Trigonal Zr2TiCN2 from first principles

The starting structure is that of ZrN (Fm-3m), with 1/3 of the N replaced by C and 1/3 of the Zr replaced by Ti in one ordered arrangement.

How was it computed?
We optimised the atoms and lattice with plane-wave r2SCAN in VASP, keeping the symmetry. We then ran the hybrid HSE06 (VASP) on the result. For comparison we relaxed it with PBEsol (VASP).

Computing times, on virtual CPUs of a shared AMD EPYC server
Method | k-points | One run
r2SCAN (VASP) | 13×13×5 | not given
r2SCAN (GPAW) | 13×13×5 | 5 min on 8 CPUs
PBEsol (VASP) | 13×13×5 | not given
TPSS (VASP) | 13×13×5 | not given
MGGAC (VASP) | 13×13×5 | not given
HSE06 (VASP) | 10×10×4 | not given
PBEsol+DMFT (w2dynamics) | 12×12×4 | not given
One run is the wall time to compute the 6-atom cell from scratch, at fixed geometry with those k-points, plus any analysis of its bands, orbitals and charges, which differs between methods. HSE06 (VASP) takes its exact exchange from every second k-point along each axis. DMFT's k-points and times are for primitive cells, which can have fewer atoms, and one run covers its bands and all the iterations of its loop.

The formation energy's elemental references include diamond-cubic C. HSE06 tends to make a metal's bands too wide and its moments too large, so a GGA is often nearer to measurement. The density of states is a broadened average over interpolated bands, and can be 20% or more from the value at the Fermi level itself. The k-mesh alone can make changes of about 3% in the density of states, so its trend here is hardly resolved.

Where are the atoms?
data_Zr2TiCN2
_symmetry_space_group_name_H-M 'P3m1'
_symmetry_Int_Tables_number 156
_cell_length_a 3.207
_cell_length_b 3.207
_cell_length_c 7.782
_cell_angle_alpha 90
_cell_angle_beta 90
_cell_angle_gamma 120
loop_
_atom_site_label
_atom_site_fract_x
_atom_site_fract_y
_atom_site_fract_z
C1 0 0 0.0143
N1 0.6667 0.3333 0.3276
N2 0.3333 0.6667 0.6601
Ti1 0.3333 0.6667 0.1638
Zr1 0 0 0.4906
Zr2 0.6667 0.3333 0.8436

What is known of its stability?
At 0 K, the machine-learned potential PET-OMAD-S finds no imaginary vibration in a supercell of 24 atoms.

What does the calculation predict?
Formation energy (eV/atom): r2SCAN gives −1.672, PBEsol gives −1.606
Volume per atom (Å³): r2SCAN gives 11.55, PBEsol gives 11.28
Density of states at E_F (states/eV per atom): r2SCAN gives 0.32, HSE06 gives 0.24, PBEsol gives 0.32

It has no band gap in r2SCAN, and the states at the Fermi level are mainly Zr d and Ti d. It has none in HSE06 either. Dynamical mean-field theory (PBEsol+DMFT in w2dynamics; U = 4.6 eV and J = 0.57 eV on Ti d; a static U of 6 eV on N p) describes the paramagnet at 600 K. Such results depend on U and J, and some true Mott insulators stay metals. The paramagnet is a Fermi liquid. It has a mass enhancement of 1.0 and no large unscreened d moment.